Relaxed structures: Ni5GeAs

In Ni5GeAs, every Ge atom was replaced by Ga or Pb. Each began in the structure of Ni5GeAs, and the atoms and the lattice relaxed within its symmetry.

Ni5GeAs (P4/mmm), relaxed in PBEsol:
{"group": "P4/mmm", "cell": {"a": 3.617, "c": 6.316}, "sites": [["As", "1b", 0, 0, 0.5], ["Ge", "1c", 0.5, 0.5, 0], ["Ni", "1a", 0, 0, 0], ["Ni", "4i", 0, 0.5, 0.2695]]}

Ni5GeAs (P4/mmm), relaxed in HSE06:
{"group": "P4/mmm", "cell": {"a": 3.609, "c": 6.356}, "sites": [["As", "1b", 0, 0, 0.5], ["Ge", "1c", 0.5, 0.5, 0], ["Ni", "1a", 0, 0, 0], ["Ni", "4i", 0, 0.5, 0.2715]]}

Ni5GeAs (P4/mmm), relaxed in HISS:
{"group": "P4/mmm", "cell": {"a": 3.591, "c": 6.306}, "sites": [["As", "1b", 0, 0, 0.5], ["Ge", "1c", 0.5, 0.5, 0], ["Ni", "1a", 0, 0, 0], ["Ni", "4i", 0, 0.5, 0.2722]]}

Ni5GaAs (P4/mmm), relaxed in PBEsol:
{"group": "P4/mmm", "cell": {"a": 3.616, "c": 6.312}, "sites": [["As", "1b", 0, 0, 0.5], ["Ga", "1c", 0.5, 0.5, 0], ["Ni", "1a", 0, 0, 0], ["Ni", "4i", 0, 0.5, 0.2723]]}

Ni5GaAs (P4/mmm), relaxed in HSE06:
{"group": "P4/mmm", "cell": {"a": 3.623, "c": 6.327}, "sites": [["As", "1b", 0, 0, 0.5], ["Ga", "1c", 0.5, 0.5, 0], ["Ni", "1a", 0, 0, 0], ["Ni", "4i", 0, 0.5, 0.2746]]}

Ni5GaAs (P4/mmm), relaxed in HISS:
{"group": "P4/mmm", "cell": {"a": 3.603, "c": 6.289}, "sites": [["As", "1b", 0, 0, 0.5], ["Ga", "1c", 0.5, 0.5, 0], ["Ni", "1a", 0, 0, 0], ["Ni", "4i", 0, 0.5, 0.2756]]}

Ni5PbAs (P4/mmm), relaxed in PBEsol:
{"group": "P4/mmm", "cell": {"a": 3.763, "c": 6.459}, "sites": [["As", "1b", 0, 0, 0.5], ["Ni", "1a", 0, 0, 0], ["Ni", "4i", 0, 0.5, 0.2918], ["Pb", "1c", 0.5, 0.5, 0]]}

Ni5PbAs (P4/mmm), relaxed in HSE06:
{"group": "P4/mmm", "cell": {"a": 3.743, "c": 6.565}, "sites": [["As", "1b", 0, 0, 0.5], ["Ni", "1a", 0, 0, 0], ["Ni", "4i", 0, 0.5, 0.2938], ["Pb", "1c", 0.5, 0.5, 0]]}

Ni5PbAs (P4/mmm), relaxed in HISS:
{"group": "P4/mmm", "cell": {"a": 3.721, "c": 6.527}, "sites": [["As", "1b", 0, 0, 0.5], ["Ni", "1a", 0, 0, 0], ["Ni", "4i", 0, 0.5, 0.2944], ["Pb", "1c", 0.5, 0.5, 0]]}

Ni5PbAs (P4/mmm), held on the lattice of Ni5GeAs, relaxed in r2SCAN:
{"group": "P4/mmm", "cell": {"a": 3.632, "c": 6.326}, "sites": [["As", "1b", 0, 0, 0.5], ["Ni", "1a", 0, 0, 0], ["Ni", "4i", 0, 0.5, 0.2907], ["Pb", "1c", 0.5, 0.5, 0]]}

Ni5PbAs (P4/mmm), held on the lattice of Ni5GeAs, relaxed in PBEsol:
{"group": "P4/mmm", "cell": {"a": 3.617, "c": 6.316}, "sites": [["As", "1b", 0, 0, 0.5], ["Ni", "1a", 0, 0, 0], ["Ni", "4i", 0, 0.5, 0.2908], ["Pb", "1c", 0.5, 0.5, 0]]}

Ni5PbAs (P4/mmm), held on the lattice of Ni5GeAs, relaxed in HSE06:
{"group": "P4/mmm", "cell": {"a": 3.609, "c": 6.355}, "sites": [["As", "1b", 0, 0, 0.5], ["Ni", "1a", 0, 0, 0], ["Ni", "4i", 0, 0.5, 0.2922], ["Pb", "1c", 0.5, 0.5, 0]]}

Ni5PbAs (P4/mmm), held on the lattice of Ni5GeAs, relaxed in HISS:
{"group": "P4/mmm", "cell": {"a": 3.59, "c": 6.308}, "sites": [["As", "1b", 0, 0, 0.5], ["Ni", "1a", 0, 0, 0], ["Ni", "4i", 0, 0.5, 0.2926], ["Pb", "1c", 0.5, 0.5, 0]]}
